Computed properties of Sc5Ga3N8 (C222)

This crystal was modelled from Sc5Ga3N8 (P2/m; itself made from ScN by substitution) by rearranging the Sc and Ga atoms into a pattern of space group C222.

How was it computed?
HSE06: hybrid DFT (VASP), gave the structure
r2SCAN: meta-GGA DFT (VASP), relaxed for itself
RPA@r2SCAN: random-phase approximation (VASP), at the HSE06 geometry

Computing times, on virtual CPUs of a shared Intel Xeon server
Method | k-points | One run
HSE06 (VASP) | 3×3×3 | 19 min on 16 CPUs
r2SCAN (VASP) | 5×5×6 | 2.6 min on 8 CPUs
mBEEF (VASP) | 5×5×6 | 7.1 min on 2 CPUs
DSH (VASP) | 3×3×3 | 14 min on 16 CPUs
RPA@r2SCAN (VASP) | n/a | 2.4 h on 16 CPUs
One run is the wall time to compute the 16-atom cell from scratch, at fixed geometry with those k-points, plus any analysis of its bands, orbitals and charges, which differs between methods. One run of DSH (VASP) leaves out the run for its permittivity. Semilocal runs correct the energies, forces and stresses of HSE06 (VASP) for a coarse k-mesh, and a single run's time leaves them out. The RPA's time for a cell covers about twenty starts of its program, on the primitive cell and several k-meshes, which count as one run.

The RPA's numerical error is about 5 meV per atom in a crystal with a clear gap and 15 in one without, or at times three times that, so it doesn't resolve smaller differences. The HSE06 k-mesh is coarse, which can put its gap about 0.05 eV off.

Where are the atoms?
{"space_group": "C222 (No. 21)", "abc_angstrom": [6.286, 8.664, 6.288], "angles": [90, 90, 90], "sites": [["N", "4h", 0, 0.2501, 0.5], ["N", "8l", 0.2494, 0.5061, 0.2475], ["N", "4g", 0, 0.2572, 0], ["Sc", "2d", 0, 0, 0.5], ["Sc", "4k", 0.25, 0.25, 0.2462], ["Sc", "2a", 0, 0, 0], ["Ga", "4k", 0.25, 0.25, 0.7482], ["Sc", "2c", 0, 0.5, 0.5], ["Ga", "2b", 0, 0.5, 0]]}

What does the calculation predict?
Property | HSE06 | r2SCAN | RPA@r2SCAN
Band gap (eV) | 2.23 | 1.51 | n/a
Formation energy (eV/atom) | −1.314 | −1.401 | −1.317
Volume per atom (Å³) | 10.70 | 10.79 | n/a
Harmonic-mean hole mass (m_e) | n/a | 0.47 | n/a

In HSE06 the gap is direct; the valence edge is mainly N p; the conduction edge is mainly Sc d.

What is known of its stability?
At 0 K, the machine-learned potential PET-OMat-S finds no imaginary vibration in a supercell of 64 atoms. In HSE06 another ordering, of space group Cmm2, lies 10 meV/atom lower. In RPA@r2SCAN (VASP), at the HSE06 geometry, another ordering, of space group Cmm2, lies 14 meV/atom lower.